Computed properties of Cu4Al4Se7S (Imm2)

This crystal was modelled from CuInS2 (P-4m2) by replacing 87.5% of the S by Se in an ordered pattern, then replacing In by Al.

Structure relaxed by r2SCAN in the program VASP. Also run on that structure: the hybrid HSE06 (VASP).

Computing times, on virtual CPUs of a shared Intel Xeon server
Method | k-points | One run
r2SCAN (VASP) | 4×4×4 | 5 min on 8 CPUs
Hartree-Fock (VASP) | 2×2×2 | 7.1 min on 8 CPUs
HSE06 (VASP) | 2×2×2 | 4.8 min on 8 CPUs
One run is the wall time to compute the 16-atom cell from scratch, at fixed geometry with those k-points, plus any analysis of its bands, orbitals and charges, which differs between methods.

The formation energy's elemental references include the S8 molecule.

The crystal is orthorhombic (Imm2). Its primitive cell in POSCAR format:
Cu4Al4Se7S
1.0
3.8928 -3.8739 5.6008
3.8928 3.8739 -5.6008
-3.8928 3.8739 5.6008
Se S Cu Al
7 1 4 4
Direct
0.3716 0.25 0.1216
0.3725 0.75 0.6225
0.8724 0.25 0.6224
0.3746 0.7474 0.1222
0.3746 0.2523 0.6272
0.8748 0.7526 0.6272
0.8748 0.2477 0.1222
0.8804 0.75 0.1304
0.9927 0.9845 0.0082
0.9976 0.4998 0.4978
0.4979 0.0002 0.4978
0.5236 0.5155 0.0082
0.499 0.0004 0.9994
0.499 0.4996 0.4986
0.9972 0.9956 0.4928
0.9972 0.5044 0.0016

Property | r2SCAN | HSE06
Band gap (eV) | 1.25 | 2.00
Formation energy (eV/atom) | −0.771 | n/a
Volume per atom (Å³) | 21.12 | n/a
Harmonic-mean electron mass (m_e) | 0.177 | n/a

In r2SCAN the gap is direct; the valence edge is mainly Cu d and Se p; the conduction edge is mainly Se s and Al s. Hartree-Fock typically makes a semiconductor's gap 5.9 eV too wide. Hartree-Fock in the program VASP disagrees on the band gap, giving 8.82 eV. AK13 in the program VASP disagrees on the harmonic-mean electron mass, giving 0.282 m_e.

At 0 K, the machine-learned potential PET-MAD-S 1.6 finds no imaginary vibration at the zone centre.